AgInSb2 (C2/m)

This crystal was derived from AgInSn2 (C2/m; itself made from In by substitution) by replacing Sn by Sb.

The geometry is from PBE (VASP, 450 eV cutoff) under symmetry constraints. Values from the machine-learned potential PET-OMAD-S follow a separate relaxation.

Computing times, on virtual CPUs of a shared server
Method | k-points | One run
PBE (VASP) | 12×12×7 | 4.2 min on 1 CPU
r2SCAN (VASP) | 12×12×7 | 3.4 min on 8 CPUs
PET-OMAD-S | n/a | under 1 s on 1 CPU
One run is the wall time to compute the 4-atom cell from scratch, at fixed geometry with those k-points, plus any analysis of its bands, orbitals and charges, which differs between methods.

A machine-learned potential finds that this structure, once disturbed, distorts and gains at least 57 meV per atom. The relaxed crystal lies within 0.1 Å of the higher symmetry Immm. In a test of crystals so near a higher symmetry, about one in twenty had stopped over 1 meV per atom short of its minimum. The density of states is a broadened average over interpolated bands, and can be 20% or more from the value at the Fermi level itself. The Fermi velocity is from interpolated bands, which at times puts it 10 to 20% too low.

data_AgInSb2
_symmetry_space_group_name_H-M 'C2/m'
_symmetry_Int_Tables_number 12
_cell_length_a 12.531
_cell_length_b 3.255
_cell_length_c 5.642
_cell_angle_alpha 90
_cell_angle_beta 116.57
_cell_angle_gamma 90
loop_
_atom_site_label
_atom_site_fract_x
_atom_site_fract_y
_atom_site_fract_z
Ag1 0 0.5 0
In1 0 0 0.5
Sb1 0.2204 0 0.2204

At 0 K, PET-OMAD-S finds it unstable, with imaginary vibration at the zone centre (down to 44i cm⁻¹). In PBE it is unstable against its elements.

Method | Formation energy (eV/atom) | Volume per atom (Å³) | Density of states at E_F (states/eV per atom) | Mean Fermi velocity (10⁵ m/s)
PBE | 0.131 | 25.72 | 0.49 | 9.4
PET-OMAD-S | 0.120 | 24.13 | n/a | n/a

It has no band gap in PBE.